Relaxed structures: In2O3

In In2O3, one In atom in 16 (site 2 of 2) was replaced by Ga, Mo or Cd. All runs used one cell of 40 atoms, in which the atoms and the lattice relaxed.

In2O3 (Ia-3), relaxed in MS2 (VASP):
{"group": "Ia-3", "cell": {"a": 10.177}, "sites": [["In", "8b", 0.25, 0.25, 0.25], ["In", "24d", 0, 0.25, 0.4654], ["O", "48e", 0.1099, 0.1547, 0.6178]]}

Ga substituting for In (site 2 of 2) in In2O3 (Ia-3), 1 in 16, relaxed in PBEsol (VASP):
{"group": "R-3", "cell": {"a": 14.289, "c": 8.786}, "sites": [["Ga", "3b", 0, 0, 0.5], ["In", "9d", 0, 0.5, 0.5], ["In", "18f", 0.0132, 0.7768, 0.5209], ["In", "18f", 0.0713, 0.1767, 0.1469], ["O", "18f", 0.0017, 0.2725, 0.2384], ["O", "18f", 0.0101, 0.4817, 0.2532], ["O", "18f", 0.0637, 0.1652, 0.8934], ["O", "18f", 0.0689, 0.9259, 0.3846]]}

Mo substituting for In (site 2 of 2) in In2O3 (Ia-3), 1 in 16, spin-polarized, relaxed in PBEsol (VASP):
{"group": "R-3", "cell": {"a": 14.388, "c": 8.8}, "sites": [["In", "9e", 0, 0.5, 0], ["In", "18f", 0.0131, 0.7734, 0.0206], ["In", "18f", 0.071, 0.1763, 0.6454], ["Mo", "3a", 0, 0, 0], ["O", "18f", 0.001, 0.2707, 0.7386], ["O", "18f", 0.0096, 0.4818, 0.7523], ["O", "18f", 0.0633, 0.1648, 0.392], ["O", "18f", 0.0689, 0.9248, 0.8859]]}

Cd substituting for In (site 2 of 2) in In2O3 (Ia-3), 1 in 16, spin-polarized, relaxed in PBEsol (VASP):
{"group": "R-3", "cell": {"a": 14.418, "c": 8.813}, "sites": [["Cd", "3a", 0, 0, 0], ["In", "9e", 0, 0.5, 0], ["In", "18f", 0.0109, 0.772, 0.0228], ["In", "18f", 0.0723, 0.1782, 0.6434], ["O", "18f", 0.0006, 0.7278, 0.2655], ["O", "18f", 0.009, 0.4824, 0.7563], ["O", "18f", 0.0638, 0.1637, 0.3914], ["O", "18f", 0.0763, 0.9158, 0.8816]]}

Cd substituting for In (site 2 of 2) in In2O3 (Ia-3), 1 in 16, spin-polarized, relaxed in MS2 (VASP):
{"group": "R-3", "cell": {"a": 14.425, "c": 8.822}, "sites": [["Cd", "3a", 0, 0, 0], ["In", "9e", 0, 0.5, 0], ["In", "18f", 0.0114, 0.7725, 0.0233], ["In", "18f", 0.0721, 0.1783, 0.6429], ["O", "18f", 0.0006, 0.7278, 0.2654], ["O", "18f", 0.0091, 0.4821, 0.7562], ["O", "18f", 0.0637, 0.1636, 0.3912], ["O", "18f", 0.0762, 0.9157, 0.8813]]}
